Magnetic moments of LaFeZn (Pm)

The starting structure is that of LaRhZn (Pnma), with Rh replaced by Fe.

Method
VASP relaxed the atoms and the lattice in PBE, with PBE PAW potentials (Fe_pv, Zn, La), a 520 eV cutoff, Gaussian smearing of 0.1 eV and 4×7×2 k-points along the computed cell's own vectors. The spins are collinear and spin–orbit coupling is left out, so no moment has an orbital part. An atom's moment is the part within a sphere round it, so the atoms' moments needn't add up to the cell's. In a test, such moments on V to Ni lay typically 0.2 to 0.4 μB from measured ordered moments. In a test, a search of spin orders like the one below ended with antiparallel spins for three in four known antiferromagnets, and with parallel ones for seven in eight ferromagnets.

Computing times, on virtual CPUs of a shared server
Method | k-points | Work | Runs | Total CPU time
PBE (VASP) | 4×7×2 | 1 cell of 24 atoms, relaxed | 10 | 43 h
A total includes any relaxation, mostly from another method's geometry, and further runs for band edges, spin states, other properties or references, whose cells and meshes can differ.

The relaxed crystal lies within 0.1 Å of the higher symmetry Pnma. In a test of crystals so near a higher symmetry, about one in twenty had stopped over 1 meV per atom short of its minimum. The PBE formation energy is against the pure elements, each relaxed by the same method, and has no fitted corrections. In a test on known compounds, such values lay typically 0.05 eV per atom from measured enthalpies, and over 0.18 in one case of ten.

Structure
The crystal is monoclinic, Pm (No. 6), with a = 7.300 Å, b = 4.083 Å, c = 16.347 Å, β = 90.0°. These and the sites are of the conventional cell, and the computed one has 24 atoms.

Element | Site | Position | Spin moment in PBE (μB)
Fe | 1a | 0.7325, 0, 0.6846 | 1.81
Fe | 1b | 0.7614, 1/2, 0.1818 | 1.88
Fe | 1b | 0.2249, 1/2, 0.5674 | 2.15
Fe | 1b | 0.7215, 1/2, 0.9328 | 2.14
Fe | 1b | 0.2658, 1/2, 0.3187 | 1.85
Fe | 1a | 0.2770, 0, 0.0669 | 2.09
Fe | 1a | 0.7786, 0, 0.4317 | −2.16
Fe | 1a | 0.2361, 0, 0.8176 | 1.86
Zn | 1b | 0.6464, 1/2, 0.3521 | 0.01
Zn | 1b | 0.5011, 1/2, 0.0645 | −0.04
Zn | 1a | 0.3557, 0, 0.6471 | −0.04
Zn | 1a | 0.4978, 0, 0.9355 | −0.04
Zn | 1b | 0.0025, 1/2, 0.4369 | 0.00
Zn | 1a | 0.8542, 0, 0.8523 | −0.04
Zn | 1a | 0.9997, 0, 0.5629 | −0.03
Zn | 1b | 0.1442, 1/2, 0.1477 | −0.05
La | 1a | 0.8350, 0, 0.0596 | −0.21
La | 1b | 0.5295, 1/2, 0.7778 | −0.17
La | 1b | 0.0280, 1/2, 0.7212 | −0.17
La | 1b | 0.1644, 1/2, 0.9407 | −0.21
La | 1a | 0.3386, 0, 0.4398 | −0.14
La | 1b | 0.6670, 1/2, 0.5595 | −0.05
La | 1a | 0.9700, 0, 0.2798 | −0.11
La | 1a | 0.4683, 0, 0.2211 | −0.16

Results
Net spin moment of the 24-atom cell: PBE gives 8.93 μB
Formation energy: PBE gives 0.030 eV/atom
Volume: PBE gives 20.30 Å³ per atom

In PBE the state given has antiparallel spins that don't cancel, and no gap or one of under 0.1 eV. Its spins started with sizes of 3 μB on Fe. The crystal was first relaxed from a start with parallel spins, and two other patterns of signs were then tried at that geometry. The lower lay 3 meV per atom of Fe below the first state, so it was relaxed in its turn and is the one given. The first had parallel spins, with a net moment of 12.40 μB for this cell. So small a difference leaves the true order open. The relaxation kept the symmetry of the atoms and their starting spins. Any distortions of under 0.02 Å were then averaged out. The crystal started in the space group Pnma and ended in Pm. That change may belong to this one state at 0 K, and need not be seen in a sample.

As the formation energy is positive, the crystal is unstable against its elements in this method.